Monoclinic SrPbCdO2Br2 from first principles

SrPbCdO2Br2 was built from BaPbHgO2Br2 (Cm) by replacing Hg by Cd, then replacing Ba by Sr.

HSE06: hybrid DFT (our DFT code), gave the structure
r2SCAN: meta-GGA DFT (our DFT code), relaxed for itself
SevenNet-l3i5: machine-learned potential, relaxed for itself
r2SCAN+rVV10: meta-GGA DFT (our DFT code), relaxed for itself

Computing times, on virtual CPUs of a shared Intel Xeon server
Method | k-points | One run
HSE06 (our DFT code) | 4×4×2 | 2.3 min on 1 CPU
r2SCAN (our DFT code) | 7×7×4 | 2.5 min on 1 CPU
r2SCAN+rVV10 (our DFT code) | 7×7×4 | 1.9 min on 1 CPU
mTASK (VASP) | 7×7×4 | not given
HSEsol (our DFT code) | 4×4×2 | 1.9 min on 1 CPU
SevenNet-l3i5 | n/a | under 1 s on 1 CPU
One run is the wall time to compute the 7-atom cell from scratch, at fixed geometry with those k-points, plus any analysis of its bands, orbitals and charges, which differs between methods. Semilocal runs correct the energies, forces and stresses of HSE06 (our DFT code) and HSEsol (our DFT code) for a coarse k-mesh, and a single run's time leaves them out.

Spin-orbit coupling is left out of the properties listed below, though the crystal holds Pb. The formation energy's elemental references include the Br2 molecule. The HSE06 k-mesh is coarse, which can put its gap about 0.05 eV off.

data_SrPbCdO2Br2
_symmetry_space_group_name_H-M 'Cm'
_symmetry_Int_Tables_number 8
_cell_length_a 12.358
_cell_length_b 3.988
_cell_length_c 7.858
_cell_angle_alpha 90
_cell_angle_beta 121.8
_cell_angle_gamma 90
loop_
_atom_site_label
_atom_site_fract_x
_atom_site_fract_y
_atom_site_fract_z
O1 0.3696 0 0.8055
O2 0.9951 0 0.6716
Br1 0.6033 0 0.3833
Br2 0.7394 0 0.0477
Sr1 0.9901 0 0.9806
Cd1 0.1814 0 0.7345
Pb1 0.3809 0 0.5276

Sr has 3 O at 2.43 to 2.46 Å; Cd has 4 Br at 2.95 to 3.12 and 2 O at 2.08 to 2.09 Å; Pb has 3 O at 2.26 to 2.36 Å.

At 0 K, HSE06 finds no imaginary vibration at the zone centre.

Property | HSE06 | r2SCAN | SevenNet-l3i5 | r2SCAN+rVV10
Band gap (eV) | 3.89 | 3.25 | n/a | 3.20
Formation energy (eV/atom) | −1.664 | −1.842 | −1.618 | −1.898
Volume per atom (Å³) | 23.51 | 23.25 | 24.25 | 22.66
Bulk modulus (GPa) | n/a | n/a | 33 | n/a
Harmonic-mean electron mass (m_e) | n/a | 0.843 | n/a | 0.745
Shear modulus (GPa) | n/a | n/a | 14 | n/a

In HSE06 the gap is nearly direct.